Relaxed structures: YSc2Al

Films of YSc2Al with (110) faces were cut to different thicknesses. Each has the bulk's composition, and bare surfaces. Indices refer to the conventional cell of the ordered crystal (P4mm). The in-plane lattice was held at the bulk's, and all atoms relaxed.

YSc2Al (P4mm), relaxed in PBEsol:
{"group": "P4mm", "cell": {"a": 3.308, "c": 8.53}, "sites": [["Al", "1b", 0.5, 0.5, 0.2386], ["Sc", "1a", 0, 0, 0.4481], ["Sc", "1b", 0.5, 0.5, 0.7073], ["Y", "1a", 0, 0, 0.9983]]}

The (110) surface of YSc2Al (P4mm), 4.7 Å film, relaxed in r2SCAN:
8
Lattice="8.5904 0 0 0 4.7622 0 0 0 15.3394" pbc="T T F"
Y 0.015 2.381 6.391
Al 6.566 0 6.608
Sc 4.723 2.381 6.55
Sc 2.507 0 6.77
Sc 2.507 2.381 8.569
Al 6.566 2.381 8.731
Sc 4.723 0 8.789
Y 0.015 0 8.948

The (110) surface of YSc2Al (P4mm), 4.7 Å film, relaxed in PBEsol:
8
Lattice="8.5285 0 0 0 4.6783 0 0 0 15.3394" pbc="T T F"
Y 0.037 2.339 6.394
Al 6.528 0 6.648
Sc 4.673 2.339 6.553
Sc 2.474 0 6.771
Sc 2.474 2.339 8.569
Al 6.528 2.339 8.691
Sc 4.673 0 8.787
Y 0.037 0 8.945

The (110) surface of YSc2Al (P4mm), 7.0 Å film, relaxed in r2SCAN:
12
Lattice="8.5904 0 0 0 4.7622 0 0 0 17.6788" pbc="T T F"
Y 8.463 2.381 6.308
Al 6.504 0 6.538
Sc 4.843 2.381 6.614
Sc 2.568 0 6.688
Y 0.083 0 8.839
Sc 4.666 0 8.839
Sc 2.473 2.381 8.839
Al 6.637 2.381 8.839
Sc 2.568 0 10.991
Al 6.504 0 11.141
Sc 4.843 2.381 11.065
Y 8.463 2.381 11.371

The (110) surface of YSc2Al (P4mm), 7.0 Å film, relaxed in PBEsol:
12
Lattice="8.5285 0 0 0 4.6783 0 0 0 17.6788" pbc="T T F"
Y 8.429 2.339 6.369
Al 6.482 0 6.645
Sc 4.79 2.339 6.63
Sc 2.514 0 6.708
Y 0.133 0 8.839
Sc 4.595 0 8.839
Sc 2.446 2.339 8.839
Al 6.589 2.339 8.839
Sc 2.514 0 10.971
Al 6.482 0 11.034
Sc 4.79 2.339 11.048
Y 8.429 2.339 11.31

The (110) surface of YSc2Al (P4mm), 9.4 Å film, relaxed in r2SCAN:
16
Lattice="8.5904 0 0 0 4.7622 0 0 0 20.0182" pbc="T T F"
Y 8.465 2.381 6.293
Al 6.461 0 6.488
Sc 2.641 0 6.606
Sc 4.839 2.381 6.656
Y 0.024 0 8.741
Sc 2.463 2.381 8.686
Sc 4.703 0 8.859
Al 6.616 2.381 8.905
Al 6.616 0 11.113
Sc 4.703 2.381 11.16
Sc 2.463 0 11.332
Y 0.024 2.381 11.277
Sc 4.839 0 13.362
Sc 2.641 2.381 13.413
Al 6.461 2.381 13.53
Y 8.465 0 13.725

The (110) surface of YSc2Al (P4mm), 9.4 Å film, relaxed in PBEsol:
16
Lattice="8.5285 0 0 0 4.6783 0 0 0 20.0182" pbc="T T F"
Y 8.442 2.339 6.363
Al 6.444 0 6.617
Sc 2.577 0 6.657
Sc 4.775 2.339 6.685
Sc 2.439 2.339 8.718
Y 0.068 0 8.784
Sc 4.637 0 8.886
Al 6.568 2.339 8.906
Al 6.568 0 11.112
Sc 4.637 2.339 11.132
Y 0.068 2.339 11.234
Sc 2.439 0 11.3
Sc 4.775 0 13.333
Sc 2.577 2.339 13.362
Al 6.444 2.339 13.401
Y 8.442 0 13.655

The (110) surface of YSc2Al (P4mm), 11.7 Å film, relaxed in r2SCAN:
20
Lattice="8.5904 0 0 0 4.7622 0 0 0 22.3576" pbc="T T F"
Y 8.467 2.381 6.289
Al 6.468 0 6.468
Sc 2.618 0 6.615
Sc 4.828 2.381 6.587
Sc 2.501 2.381 8.695
Y 0.022 0 8.75
Sc 4.716 0 8.841
Al 6.581 2.381 8.842
Sc 2.489 0 11.179
Al 6.574 0 11.179
Sc 4.774 2.381 11.179
Y 8.588 2.381 11.179
Sc 4.716 0 13.517
Al 6.581 2.381 13.516
Y 0.022 0 13.608
Sc 2.501 2.381 13.663
Sc 2.618 0 15.743
Sc 4.828 2.381 15.771
Al 6.468 0 15.89
Y 8.467 2.381 16.069

The (110) surface of YSc2Al (P4mm), 11.7 Å film, relaxed in PBEsol:
20
Lattice="8.5285 0 0 0 4.6783 0 0 0 22.3576" pbc="T T F"
Y 8.44 2.339 6.377
Al 6.444 0 6.616
Sc 4.768 2.339 6.649
Sc 2.559 0 6.682
Sc 2.47 2.339 8.745
Y 0.071 0 8.797
Sc 4.644 0 8.894
Al 6.543 2.339 8.869
Sc 2.456 0 11.179
Al 6.537 0 11.179
Y 0.021 2.339 11.179
Sc 4.722 2.339 11.179
Sc 4.644 0 13.464
Al 6.543 2.339 13.489
Y 0.071 0 13.56
Sc 2.47 2.339 13.612
Sc 2.559 0 15.676
Al 6.444 0 15.741
Sc 4.768 2.339 15.709
Y 8.44 2.339 15.981
